Relaxed structures: InGaAl3P5

One point defect at a time was put into InGaAl3P5: Ga-on-Al antisite (site 1 of 3); P vacancy (site 3 of 5); Ga interstitial. The perfect cell has 30 atoms. Its lattice was held, and the atoms relaxed.

InGaAl3P5 (Cm), relaxed in r2SCAN (VASP):
{"group": "Cm", "cell": {"a": 6.796, "b": 3.924, "c": 16.228, "beta": 98.02}, "sites": [["Al", "2a", 0.0976, 0.5, 0.7927], ["Al", "2a", 0.1992, 0, 0.5976], ["Al", "2a", 0.3008, 0.5, 0.4023], ["Ga", "2a", 0.4024, 0, 0.2075], ["In", "2a", 0.0005, 0, 0.0014], ["P", "2a", 0.0532, 0, 0.1598], ["P", "2a", 0.1463, 0.5, 0.9388], ["P", "2a", 0.2484, 0, 0.7451], ["P", "2a", 0.3499, 0.5, 0.5498], ["P", "2a", 0.4517, 0, 0.3549]]}

InGaAl3P5 (Cm), relaxed in PBEsol (VASP):
{"group": "Cm", "cell": {"a": 6.787, "b": 3.918, "c": 16.197, "beta": 98.03}, "sites": [["Al", "2a", 0.0977, 0.5, 0.7928], ["Al", "2a", 0.1991, 0, 0.5976], ["Al", "2a", 0.3007, 0.5, 0.402], ["Ga", "2a", 0.4023, 0, 0.2071], ["In", "2a", 0.0006, 0, 0.0017], ["P", "2a", 0.0532, 0, 0.1597], ["P", "2a", 0.1465, 0.5, 0.9393], ["P", "2a", 0.2486, 0, 0.7454], ["P", "2a", 0.3498, 0.5, 0.5498], ["P", "2a", 0.4515, 0, 0.3545]]}

A neutral Ga-on-Al antisite (site 1 of 3) in InGaAl3P5 (Cm), 30-atom cell, relaxed in r2SCAN (VASP):
30
Lattice="0 6.7961 0 -5.8856 -3.398 0 -1.9619 1.1327 16.0694" pbc="T T T"
In -3.923 0 0.022
In -5.885 3.399 0.022
In -1.962 3.398 0.022
P -3.925 0.001 2.567
P -5.886 3.398 2.567
P -1.962 3.399 2.567
Ga -5.886 -1.132 3.334
Ga -3.925 2.266 3.334
Ga -1.963 5.664 3.334
P -5.886 -1.132 5.703
P -3.924 2.266 5.703
P -1.962 5.664 5.703
Al -5.886 1.133 6.465
Al -1.962 1.133 6.465
Al -3.924 4.531 6.465
P -5.885 1.133 8.836
P -1.962 1.133 8.836
P -3.924 4.531 8.836
Al -3.922 -0.001 9.604
Al -5.887 3.397 9.604
Al -1.962 3.4 9.604
P -3.924 0 11.973
P -5.884 3.398 11.973
P -1.961 3.396 11.973
Al -5.885 -1.133 12.739
Al -3.923 2.265 12.739
Ga -1.96 5.663 12.739
P -5.885 -1.133 15.086
P -3.924 2.265 15.086
P -1.962 5.663 15.09

A neutral Ga-on-Al antisite (site 1 of 3) in InGaAl3P5 (Cm), 30-atom cell, relaxed in PBEsol (VASP):
30
Lattice="0 6.7869 0 -5.8776 -3.3934 0 -1.9592 1.1311 16.0387" pbc="T T T"
In -3.919 0 0.025
In -5.878 3.393 0.024
In -1.959 3.394 0.024
P -3.919 0 2.561
P -5.878 3.393 2.561
P -1.959 3.394 2.561
Ga -5.878 -1.131 3.321
Ga -3.918 2.262 3.321
Ga -1.959 5.656 3.322
P -5.878 -1.131 5.685
P -3.918 2.262 5.685
P -1.959 5.656 5.686
Al -5.877 1.131 6.449
Al -1.959 1.131 6.449
Al -3.919 4.525 6.449
P -5.877 1.131 8.819
P -1.96 1.132 8.819
P -3.919 4.525 8.819
Al -3.917 -0.001 9.587
Al -5.879 3.393 9.587
Al -1.959 3.395 9.587
P -3.914 -0.002 11.955
P -5.881 3.391 11.955
P -1.959 3.397 11.955
Al -5.877 -1.131 12.717
Al -3.918 2.262 12.717
Ga -1.959 5.655 12.717
P -5.878 -1.131 15.065
P -3.919 2.262 15.065
P -1.959 5.656 15.063

A neutral P vacancy (site 3 of 5) in InGaAl3P5 (Cm), 30-atom cell, spin-polarized, relaxed in r2SCAN (VASP):
29
Lattice="0 6.7961 0 -5.8856 -3.398 0 -1.9619 1.1327 16.0694" pbc="T T T"
In -3.923 0.004 0.034
In -5.889 3.395 0.034
In -1.956 3.394 0.005
P -3.926 0.018 2.603
P -5.903 3.391 2.603
P -1.95 3.391 2.587
Ga -5.863 -1.146 3.394
Ga -3.922 2.301 3.392
Ga -1.992 5.644 3.392
P -5.839 -1.16 5.79
P -3.918 2.311 5.785
P -1.998 5.635 5.785
Al -5.88 1.131 6.468
Al -1.958 1.129 6.468
Al -3.915 4.525 6.802
P -5.885 1.141 8.821
P -1.969 1.128 8.821
Al -3.932 -0.067 9.501
Al -5.832 3.439 9.501
Al -2.023 3.433 9.485
P -3.927 -0.032 11.893
P -5.86 3.417 11.893
P -1.99 3.414 11.883
Al -5.898 -1.126 12.689
Al -3.923 2.256 12.679
Al -1.953 5.667 12.679
P -5.893 -1.128 15.064
P -3.923 2.253 15.051
P -1.951 5.669 15.051

A neutral P vacancy (site 3 of 5) in InGaAl3P5 (Cm), 30-atom cell, spin-polarized, relaxed in PBEsol (VASP):
29
Lattice="0 6.7869 0 -5.8776 -3.3934 0 -1.9592 1.1311 16.0387" pbc="T T T"
In -3.918 0.006 0.041
In -1.952 3.389 0.006
In -0.005 6.783 0.041
P -3.921 0.022 2.602
P -5.898 3.384 2.602
P -1.945 3.385 2.582
Ga -5.852 -1.146 3.39
Ga -3.917 2.302 3.388
Ga -1.993 5.635 3.388
P -5.829 -1.159 5.781
P -3.916 2.32 5.779
P -2.008 5.624 5.779
Al -5.876 1.132 6.455
Al -1.959 1.129 6.455
Al -3.918 4.524 6.82
P -5.876 1.14 8.81
P -1.966 1.125 8.81
Al -3.927 -0.11 9.459
Al -2.042 3.441 9.46
Al -5.786 3.456 9.459
P -3.92 -0.037 11.856
P -5.846 3.414 11.856
P -1.986 3.409 11.857
Al -3.917 2.248 12.648
Al -1.947 5.662 12.648
Al -5.887 -1.125 12.664
P -5.886 -1.126 15.043
P -3.918 2.247 15.025
P -1.946 5.663 15.025

A neutral Ga interstitial in InGaAl3P5 (Cm), 30-atom cell, relaxed in r2SCAN (VASP):
31
Lattice="0 6.7961 0 -5.8856 -3.398 0 -1.9619 1.1327 16.0694" pbc="T T T"
In -3.969 0.036 0.093
In -0.054 0.021 0.093
In -2.015 3.429 0.436
P -3.999 0.041 2.643
P -5.958 3.443 2.643
P -2.035 3.44 2.869
Ga -4.041 2.281 3.443
Ga -2.034 5.757 3.443
Ga -5.916 -1.115 3.45
P -5.944 -1.099 5.786
P -4.004 2.297 5.784
P -2.03 5.717 5.784
Al -5.959 1.167 6.504
Al -2.029 1.179 6.504
Al -3.986 4.567 6.499
P -3.986 4.567 8.846
P -5.95 1.162 8.858
P -2.019 1.174 8.858
Al -3.981 0.036 9.559
Al -5.946 3.43 9.559
Al -2.031 3.438 9.564
P -3.989 0.001 11.925
P -5.919 3.454 11.925
P -2.056 3.453 11.928
Al -6.03 -1.049 12.677
Al -3.987 2.207 12.664
Al -1.943 5.747 12.664
Ga -3.979 4.563 13.792
P -5.909 -1.119 15.1
P -3.972 2.332 15.094
P -2.044 5.672 15.094

A neutral Ga interstitial in InGaAl3P5 (Cm), 30-atom cell, relaxed in PBEsol (VASP):
31
Lattice="0 6.7869 0 -5.8776 -3.3934 0 -1.9592 1.1311 16.0387" pbc="T T T"
In -3.966 0.037 0.09
In -0.056 0.023 0.09
In -2.014 3.425 0.441
P -3.995 0.041 2.631
P -5.951 3.439 2.631
P -2.033 3.436 2.876
Ga -5.906 -1.115 3.438
Ga -4.039 2.277 3.429
Ga -2.032 5.753 3.429
P -5.936 -1.097 5.771
P -4.001 2.292 5.767
P -2.026 5.712 5.767
Al -5.953 1.165 6.492
Al -2.026 1.18 6.492
Al -3.979 4.559 6.474
P -3.979 4.56 8.821
P -5.94 1.157 8.85
P -2.013 1.172 8.85
Al -3.972 0.03 9.539
Al -5.931 3.425 9.539
Al -2.032 3.436 9.546
P -3.982 -0.039 11.909
P -5.876 3.468 11.909
P -2.085 3.466 11.913
Al -3.98 2.164 12.649
Al -1.905 5.758 12.649
Al -6.055 -1.029 12.665
Ga -3.974 4.557 13.74
P -5.898 -1.119 15.079
P -3.969 2.337 15.071
P -2.049 5.662 15.071
